Relaxed structures: Ba2ZnGa4Ge3

One point defect at a time was put into Ba2ZnGa4Ge3: Ga vacancy (site 2 of 3); Ge-on-Ga antisite (site 3 of 3); Zn-on-Ge antisite (4-fold site). The perfect cell has 30 atoms. Its lattice was held, and the atoms relaxed.

Ba2ZnGa4Ge3 (P-4m2), relaxed in r2SCAN:
{"group": "P-4m2", "cell": {"a": 4.705, "c": 10.226}, "sites": [["Ba", "2g", 0, 0.5, 0.7551], ["Ga", "1c", 0.5, 0.5, 0.5], ["Ga", "1d", 0, 0, 0.5], ["Ga", "2g", 0, 0.5, 0.1208], ["Ge", "1b", 0.5, 0.5, 0], ["Ge", "2g", 0, 0.5, 0.3761], ["Zn", "1a", 0, 0, 0]]}

Ba2ZnGa4Ge3 (P-4m2), relaxed in PBEsol:
{"group": "P-4m2", "cell": {"a": 4.664, "c": 10.094}, "sites": [["Ba", "2g", 0, 0.5, 0.7547], ["Ga", "1c", 0.5, 0.5, 0.5], ["Ga", "1d", 0, 0, 0.5], ["Ga", "2g", 0, 0.5, 0.1206], ["Ge", "1b", 0.5, 0.5, 0], ["Ge", "2g", 0, 0.5, 0.3756], ["Zn", "1a", 0, 0, 0]]}

Ba2ZnGa4Ge3 (P-4m2), relaxed in r2SCAN+SOC:
{"group": "P-4m2", "cell": {"a": 4.703, "c": 10.227}, "sites": [["Ba", "2g", 0, 0.5, 0.7552], ["Ga", "1c", 0.5, 0.5, 0.5], ["Ga", "1d", 0, 0, 0.5], ["Ga", "2g", 0, 0.5, 0.1208], ["Ge", "1b", 0.5, 0.5, 0], ["Ge", "2g", 0, 0.5, 0.3761], ["Zn", "1a", 0, 0, 0]]}

A neutral Ga vacancy (site 2 of 3) in Ba2ZnGa4Ge3 (P-4m2), 30-atom cell, relaxed in r2SCAN:
{"group": "C222", "cell": {"a": 6.654, "b": 19.962, "c": 10.226}, "sites": [["Ba", "4k", 0.25, 0.25, 0.7517], ["Ba", "8l", 0.2399, 0.0812, 0.2522], ["Ga", "2c", 0, 0.5, 0.5], ["Ga", "4h", 0, 0.1598, 0.5], ["Ga", "4h", 0, 0.3312, 0.5], ["Ga", "4k", 0.25, 0.25, 0.1231], ["Ga", "8l", 0.2448, 0.4163, 0.8768], ["Ge", "2b", 0, 0.5, 0], ["Ge", "4g", 0, 0.1656, 0], ["Ge", "4k", 0.25, 0.25, 0.3778], ["Ge", "8l", 0.2305, 0.4138, 0.6247], ["Zn", "2a", 0, 0, 0], ["Zn", "4g", 0, 0.333, 0]]}

A neutral Ga vacancy (site 2 of 3) in Ba2ZnGa4Ge3 (P-4m2), 30-atom cell, relaxed in PBEsol:
{"group": "C222", "cell": {"a": 6.596, "b": 19.789, "c": 10.094}, "sites": [["Ba", "4k", 0.25, 0.25, 0.7514], ["Ba", "8l", 0.2411, 0.0816, 0.2522], ["Ga", "2c", 0, 0.5, 0.5], ["Ga", "4h", 0, 0.1609, 0.5], ["Ga", "4h", 0, 0.3319, 0.5], ["Ga", "4k", 0.25, 0.25, 0.1226], ["Ga", "8l", 0.2456, 0.4164, 0.8767], ["Ge", "2b", 0, 0.5, 0], ["Ge", "4g", 0, 0.1656, 0], ["Ge", "4k", 0.25, 0.25, 0.3773], ["Ge", "8l", 0.2348, 0.4149, 0.6244], ["Zn", "2a", 0, 0, 0], ["Zn", "4g", 0, 0.3331, 0]]}

A neutral Ga vacancy (site 2 of 3) in Ba2ZnGa4Ge3 (P-4m2), 30-atom cell, relaxed in r2SCAN+SOC:
{"group": "C222", "cell": {"a": 6.652, "b": 19.955, "c": 10.227}, "sites": [["Ba", "4k", 0.25, 0.25, 0.7512], ["Ba", "8l", 0.2398, 0.0812, 0.2523], ["Ga", "2c", 0, 0.5, 0.5], ["Ga", "4h", 0, 0.1597, 0.5], ["Ga", "4h", 0, 0.3313, 0.5], ["Ga", "4k", 0.25, 0.25, 0.1235], ["Ga", "8l", 0.2449, 0.4162, 0.8768], ["Ge", "2b", 0, 0.5, 0], ["Ge", "4g", 0, 0.1659, 0], ["Ge", "4k", 0.25, 0.25, 0.3781], ["Ge", "8l", 0.2307, 0.414, 0.6248], ["Zn", "2a", 0, 0, 0], ["Zn", "4g", 0, 0.3328, 0]]}

A neutral Ge-on-Ga antisite (site 3 of 3) in Ba2ZnGa4Ge3 (P-4m2), 30-atom cell, relaxed in r2SCAN:
30
Lattice="-4.705 -4.705 0 0 0 -10.226 9.41 -4.705 0" pbc="T T T"
Zn 4.695 -4.696 -10.21
Zn 0.01 -0.009 -10.21
Ga -2.343 -4.689 -8.993
Ga 2.343 -4.721 -8.993
Ga 7.057 -4.705 -9.003
Ba 4.705 -7.057 -7.735
Ba 4.679 -2.357 -7.711
Ba 0.026 -2.348 -7.711
Ge -2.349 -4.691 -6.367
Ge 2.349 -4.719 -6.367
Ge 7.057 -4.705 -6.37
Ga 2.34 -7.064 -5.111
Ga 0 -4.705 -5.111
Ga 4.704 -4.704 -5.113
Ga 2.352 -2.352 -5.113
Ga -2.34 -2.346 -5.111
Ga 0.001 -0.001 -5.113
Ge 4.705 -7.057 -3.874
Ge 0.014 -2.352 -3.854
Ge 4.691 -2.353 -3.854
Ba -2.35 -4.688 -2.508
Ba 2.35 -4.722 -2.508
Ba 7.057 -4.705 -2.495
Ge 4.705 -7.057 -1.224
Ga 0.036 -2.357 -1.246
Ga 4.669 -2.348 -1.246
Ge 2.281 -7.059 -0.007
Zn 0 -4.705 0
Ge -2.281 -2.351 -0.007
Ge 2.352 -2.352 -0.003

A neutral Ge-on-Ga antisite (site 3 of 3) in Ba2ZnGa4Ge3 (P-4m2), 30-atom cell, relaxed in PBEsol:
30
Lattice="-4.6644 -4.6644 0 0 0 -10.0944 9.3288 -4.6644 0" pbc="T T T"
Zn 4.656 -4.654 -10.08
Zn 0.008 -0.01 -10.08
Ga -2.323 -4.653 -8.877
Ga 2.323 -4.676 -8.877
Ga 6.997 -4.664 -8.888
Ba 4.664 -6.997 -7.629
Ba 0.022 -2.328 -7.609
Ba 4.642 -2.336 -7.609
Ge -2.331 -4.653 -6.291
Ge 2.331 -4.676 -6.291
Ge 6.997 -4.664 -6.295
Ga 2.322 -7.002 -5.046
Ga 0 -4.664 -5.047
Ga 4.665 -4.663 -5.048
Ga -2.322 -2.326 -5.046
Ga 2.332 -2.332 -5.048
Ga -0.001 -0.001 -5.048
Ge 4.664 -6.997 -3.818
Ge 0.011 -2.333 -3.8
Ge 4.654 -2.331 -3.8
Ba -2.331 -4.65 -2.479
Ba 2.331 -4.678 -2.479
Ba 6.997 -4.664 -2.465
Ge 4.664 -6.997 -1.204
Ga 0.031 -2.34 -1.229
Ga 4.633 -2.325 -1.229
Ge 2.272 -6.995 -0.005
Zn 0 -4.664 0
Ge -2.272 -2.334 -0.005
Ge 2.332 -2.332 -0.002

A neutral Ge-on-Ga antisite (site 3 of 3) in Ba2ZnGa4Ge3 (P-4m2), 30-atom cell, relaxed in r2SCAN+SOC:
30
Lattice="-4.7035 -4.7035 0 0 0 -10.2272 9.407 -4.7035 0" pbc="T T T"
Zn 4.696 -4.695 -10.21
Zn 0.007 -0.009 -10.21
Ga -2.343 -4.687 -8.996
Ga 2.343 -4.719 -8.996
Ga 7.055 -4.703 -9.002
Ba 4.703 -7.055 -7.735
Ba 4.677 -2.356 -7.712
Ba 0.026 -2.347 -7.712
Ge -2.349 -4.69 -6.37
Ge 2.349 -4.717 -6.37
Ge 7.055 -4.703 -6.37
Ga 2.338 -7.061 -5.111
Ga 0 -4.703 -5.112
Ga 4.702 -4.702 -5.113
Ga 2.352 -2.352 -5.113
Ga -2.338 -2.346 -5.111
Ga 0.002 -0.001 -5.113
Ge 4.703 -7.055 -3.873
Ge 0.014 -2.352 -3.853
Ge 4.69 -2.352 -3.853
Ba -2.35 -4.687 -2.508
Ba 2.35 -4.72 -2.508
Ba 7.055 -4.703 -2.497
Ge 4.703 -7.055 -1.223
Ga 0.036 -2.355 -1.246
Ga 4.668 -2.348 -1.246
Ge 2.281 -7.058 -0.007
Zn 0 -4.703 0
Ge 2.352 -2.352 -0.004
Ge -2.281 -2.349 -0.007

A neutral Zn-on-Ge antisite (4-fold site) in Ba2ZnGa4Ge3 (P-4m2), 30-atom cell, relaxed in r2SCAN:
{"group": "C222", "cell": {"a": 6.654, "b": 19.962, "c": 10.226}, "sites": [["Ba", "4k", 0.25, 0.25, 0.7585], ["Ba", "8l", 0.2488, 0.4162, 0.2479], ["Ga", "2c", 0, 0.5, 0.5], ["Ga", "2d", 0, 0, 0.5], ["Ga", "4h", 0, 0.1674, 0.5], ["Ga", "4h", 0, 0.3327, 0.5], ["Ga", "4k", 0.25, 0.25, 0.1196], ["Ga", "8l", 0.2467, 0.4197, 0.8761], ["Ge", "4g", 0, 0.1626, 0], ["Ge", "4k", 0.25, 0.25, 0.3752], ["Ge", "8l", 0.2477, 0.084, 0.623], ["Zn", "2a", 0, 0, 0], ["Zn", "2b", 0, 0.5, 0], ["Zn", "4g", 0, 0.3368, 0]]}

A neutral Zn-on-Ge antisite (4-fold site) in Ba2ZnGa4Ge3 (P-4m2), 30-atom cell, relaxed in PBEsol:
{"group": "C222", "cell": {"a": 6.596, "b": 19.789, "c": 10.094}, "sites": [["Ba", "4k", 0.25, 0.25, 0.7577], ["Ba", "8l", 0.249, 0.4162, 0.248], ["Ga", "2c", 0, 0.5, 0.5], ["Ga", "2d", 0, 0, 0.5], ["Ga", "4h", 0, 0.1674, 0.5], ["Ga", "4h", 0, 0.3328, 0.5], ["Ga", "4k", 0.25, 0.25, 0.1193], ["Ga", "8l", 0.246, 0.4197, 0.8768], ["Ge", "4g", 0, 0.1629, 0], ["Ge", "4k", 0.25, 0.25, 0.3746], ["Ge", "8l", 0.248, 0.0839, 0.6236], ["Zn", "2a", 0, 0, 0], ["Zn", "2b", 0, 0.5, 0], ["Zn", "4g", 0, 0.3362, 0]]}

A neutral Zn-on-Ge antisite (4-fold site) in Ba2ZnGa4Ge3 (P-4m2), 30-atom cell, relaxed in r2SCAN+SOC:
{"group": "C222", "cell": {"a": 6.652, "b": 19.955, "c": 10.227}, "sites": [["Ba", "4k", 0.25, 0.25, 0.7587], ["Ba", "8l", 0.2488, 0.4162, 0.2479], ["Ga", "2c", 0, 0.5, 0.5], ["Ga", "2d", 0, 0, 0.5], ["Ga", "4h", 0, 0.1674, 0.5], ["Ga", "4h", 0, 0.3327, 0.5], ["Ga", "4k", 0.25, 0.25, 0.1194], ["Ga", "8l", 0.2468, 0.4197, 0.8762], ["Ge", "4g", 0, 0.1625, 0], ["Ge", "4k", 0.25, 0.25, 0.375], ["Ge", "8l", 0.2477, 0.084, 0.6232], ["Zn", "2a", 0, 0, 0], ["Zn", "2b", 0, 0.5, 0], ["Zn", "4g", 0, 0.3369, 0]]}
